Relaxed structures: Nb2Sn3S2Se8

In Nb2Sn3S2Se8, every Sn atom was replaced by Ti or W. Each began in the structure of Nb2Sn3S2Se8, and the atoms and the lattice relaxed within its symmetry.

Nb2Ti3S2Se8 (P3m1), relaxed in rev-vdW-DF2 (VASP):
{"group": "P3m1", "cell": {"a": 3.468, "c": 30.186}, "sites": [["Nb", "1a", 0, 0, 0.0029], ["Nb", "1a", 0, 0, 0.2001], ["S", "1b", "1/3", "2/3", 0.052], ["S", "1c", "2/3", "1/3", 0.5502], ["Se", "1b", "1/3", "2/3", 0.2555], ["Se", "1b", "1/3", "2/3", 0.4551], ["Se", "1b", "1/3", "2/3", 0.6484], ["Se", "1b", "1/3", "2/3", 0.8504], ["Se", "1c", "2/3", "1/3", 0.1445], ["Se", "1c", "2/3", "1/3", 0.3512], ["Se", "1c", "2/3", "1/3", 0.7464], ["Se", "1c", "2/3", "1/3", 0.947], ["Ti", "1a", 0, 0, 0.4033], ["Ti", "1a", 0, 0, 0.5949], ["Ti", "1a", 0, 0, 0.7982]]}

Nb2W3S2Se8 (P3m1), unstable to distortion according to a learned potential, relaxed in rev-vdW-DF2 (VASP):
{"group": "P3m1", "cell": {"a": 3.346, "c": 31.422}, "sites": [["Nb", "1a", 0, 0, 0.0056], ["Nb", "1a", 0, 0, 0.1979], ["S", "1b", "1/3", "2/3", 0.0544], ["S", "1c", "2/3", "1/3", 0.5472], ["Se", "1b", "1/3", "2/3", 0.2531], ["Se", "1b", "1/3", "2/3", 0.4555], ["Se", "1b", "1/3", "2/3", 0.6487], ["Se", "1b", "1/3", "2/3", 0.854], ["Se", "1c", "2/3", "1/3", 0.1429], ["Se", "1c", "2/3", "1/3", 0.3481], ["Se", "1c", "2/3", "1/3", 0.7465], ["Se", "1c", "2/3", "1/3", 0.9498], ["W", "1a", 0, 0, 0.4018], ["W", "1a", 0, 0, 0.5945], ["W", "1a", 0, 0, 0.8002]]}

Nb2Ti3S2Se8 (P3m1), held on the lattice of Nb2Sn3S2Se8, relaxed in r2SCAN+rVV10 (VASP):
{"group": "P3m1", "cell": {"a": 3.677, "c": 30.876}, "sites": [["Nb", "1a", 0, 0, 0.0034], ["Nb", "1a", 0, 0, 0.1994], ["S", "1b", "1/3", "2/3", 0.048], ["S", "1c", "2/3", "1/3", 0.555], ["Se", "1b", "1/3", "2/3", 0.2503], ["Se", "1b", "1/3", "2/3", 0.45], ["Se", "1b", "1/3", "2/3", 0.6448], ["Se", "1b", "1/3", "2/3", 0.8468], ["Se", "1c", "2/3", "1/3", 0.1485], ["Se", "1c", "2/3", "1/3", 0.3544], ["Se", "1c", "2/3", "1/3", 0.7512], ["Se", "1c", "2/3", "1/3", 0.9518], ["Ti", "1a", 0, 0, 0.4023], ["Ti", "1a", 0, 0, 0.5954], ["Ti", "1a", 0, 0, 0.7988]]}

Nb2Ti3S2Se8 (P3m1), held on the lattice of Nb2Sn3S2Se8, relaxed in rev-vdW-DF2 (VASP):
{"group": "P3m1", "cell": {"a": 3.682, "c": 30.493}, "sites": [["Nb", "1a", 0, 0, 0.0034], ["Nb", "1a", 0, 0, 0.1995], ["S", "1b", "1/3", "2/3", 0.0487], ["S", "1c", "2/3", "1/3", 0.5546], ["Se", "1b", "1/3", "2/3", 0.2515], ["Se", "1b", "1/3", "2/3", 0.4512], ["Se", "1b", "1/3", "2/3", 0.6462], ["Se", "1b", "1/3", "2/3", 0.8476], ["Se", "1c", "2/3", "1/3", 0.1475], ["Se", "1c", "2/3", "1/3", 0.3533], ["Se", "1c", "2/3", "1/3", 0.7497], ["Se", "1c", "2/3", "1/3", 0.9506], ["Ti", "1a", 0, 0, 0.4024], ["Ti", "1a", 0, 0, 0.5954], ["Ti", "1a", 0, 0, 0.7985]]}
